Relaxed structures: SnCSi6

In SnCSi6, one Sn atom in 4 was replaced by Sb or Bi. All runs used one cell of 32 atoms, in which the atoms and the lattice relaxed.

SnCSi6 (R3m), relaxed in LAK (VASP):
{"group": "R3m", "cell": {"a": 7.541, "c": 9.348}, "sites": [["C", "3a", 0, 0, 0.0145], ["Si", "9b", 0.0195, 0.5097, 0.9947], ["Si", "9b", 0.0331, 0.5166, 0.744], ["Sn", "3a", 0, 0, 0.7693]]}

Sb substituting for Sn in SnCSi6 (R3m), 1 in 4, relaxed in PBEsol (GPAW):
{"group": "R3m", "cell": {"a": 14.969, "c": 9.23}, "sites": [["C", "3a", 0, 0, 0.0104], ["C", "9b", 0.0005, 0.5003, 0.0127], ["Sb", "3a", 0, 0, 0.7643], ["Si", "9b", 0.0904, 0.1808, 0.6635], ["Si", "9b", 0.0926, 0.1853, 0.4093], ["Si", "9b", 0.1485, 0.0742, 0.0766], ["Si", "9b", 0.1548, 0.0774, 0.3293], ["Si", "18c", 0.0889, 0.4103, 0.6635], ["Si", "18c", 0.0934, 0.4062, 0.4115], ["Sn", "9b", 0.1668, 0.3335, 0.1004]]}

Bi substituting for Sn in SnCSi6 (R3m), 1 in 4, relaxed in PBEsol (GPAW):
{"group": "R3m", "cell": {"a": 14.983, "c": 9.281}, "sites": [["Bi", "3a", 0, 0, 0.7629], ["C", "3a", 0, 0, 0.0231], ["C", "9b", 0.1667, 0.3335, 0.3448], ["Si", "9b", 0.0929, 0.1859, 0.6595], ["Si", "9b", 0.0932, 0.1863, 0.4079], ["Si", "9b", 0.1486, 0.0743, 0.0798], ["Si", "9b", 0.1556, 0.0778, 0.331], ["Si", "18c", 0.0891, 0.411, 0.6628], ["Si", "18c", 0.0927, 0.4059, 0.411], ["Sn", "9b", 0, 0.5, 0.7675]]}

Bi substituting for Sn in SnCSi6 (R3m), 1 in 4, relaxed in LAK (VASP):
{"group": "R3m", "cell": {"a": 15.102, "c": 9.411}, "sites": [["Bi", "3a", 0, 0, 0.7657], ["C", "3a", 0, 0, 0.0307], ["C", "9b", 0.1669, 0.3339, 0.3467], ["Si", "9b", 0.0915, 0.1831, 0.6563], ["Si", "9b", 0.0922, 0.1843, 0.4078], ["Si", "9b", 0.1509, 0.0754, 0.0812], ["Si", "9b", 0.1571, 0.0786, 0.3298], ["Si", "18c", 0.0886, 0.412, 0.6611], ["Si", "18c", 0.0917, 0.4077, 0.4106], ["Sn", "9b", 0.1667, 0.3334, 0.1028]]}
